Crystal record: TaW3Ag2 (Cmmm)

The starting structure is that of W (Im-3m), with 1/6 of the W replaced by Ta and 1/3 of the W replaced by Ag in one ordered arrangement.

How was it computed?
We optimised the atoms and lattice with plane-wave r2SCAN in our DFT code, keeping the symmetry. For comparison we relaxed it with PBEsol (our DFT code).

Computing times, on virtual CPUs of a shared AMD EPYC server
Method | k-points | One run
r2SCAN (our DFT code) | 15×15×3 | 78 s on 1 CPU
PBEsol (our DFT code) | 15×15×3 | 65 s on 1 CPU
r2SCAN+rVV10 (our DFT code) | 15×15×3 | 1.7 min on 2 CPUs
MGGAC (VASP) | 15×15×3 | not given
HSE06 (our DFT code) | 12×12×3 | 49 s on 6 CPUs
HISS (our DFT code) | 12×12×3 | 53 s on 6 CPUs
One run is the wall time to compute the 6-atom cell from scratch, at fixed geometry with those k-points, plus any analysis of its bands, orbitals and charges, which differs between methods.

The plasma energy is the unscreened one, from the bands' slopes on the Fermi surface, which was sampled on a fine grid of its own, and not on the k-mesh. It is not the plasmon's energy, which is shifted by transitions between bands. Among metals that have been measured, Drude fits to optical data mostly come within 10% of such values for simple and noble metals. They are up to about 40% lower for transition metals and their compounds, and lower still for strongly correlated ones. The mean over directions is a root mean square. Spin-orbit coupling can matter with Ta and W: in tests on metals with 5d elements, it lowered the plasma energy by 5% typically and 17% at most. The product ρλ of resistivity and mean free path follows from the Fermi surface alone, which was sampled on a fine grid of its own, and not on the k-mesh. It assumes one mean free path λ for all electrons, and gives neither ρ nor λ by itself. The smaller it is, the less resistivity a thin film's or wire's surfaces add. As a guide to real films it is rough: among metals that have been measured, fits to resistivity against thickness match it for some, and are larger for most, at times tenfold. The mean over directions is a harmonic one. Spin-orbit coupling can matter with Ta and W: in tests on W and Pt, it raised ρλ by 10 to 25%.

Where are the atoms?
data_TaW3Ag2
_symmetry_space_group_name_H-M 'Cmmm'
_symmetry_Int_Tables_number 65
_cell_length_a 3.189
_cell_length_b 4.43
_cell_length_c 14.09
_cell_angle_alpha 90
_cell_angle_beta 90
_cell_angle_gamma 90
loop_
_atom_site_label
_atom_site_fract_x
_atom_site_fract_y
_atom_site_fract_z
Ag1 0 0.5 0.1727
Ta1 0 0 0
W1 0 0 0.3432
W2 0 0.5 0.5

What is known of its stability?
At 0 K, PBEsol finds an imaginary vibration in a supercell of 300 atoms, which may only come from too few k-points. In r2SCAN it is unstable against its elements.

What does the calculation predict?
Formation energy (eV/atom): r2SCAN gives 0.369, PBEsol gives 0.317
Volume per atom (Å³): r2SCAN gives 16.59, PBEsol gives 16.26
Drude plasma energy (mean over directions), in eV: r2SCAN gives 5.49, PBEsol gives 5.57
Resistivity times mean free path, ρλ (mean over directions), in 10⁻¹⁶ Ω m²: r2SCAN gives 10.18, PBEsol gives 9.70

It has no band gap in r2SCAN, and the states at the Fermi level are mainly W d and Ta d. It has none in HSE06 or HISS either.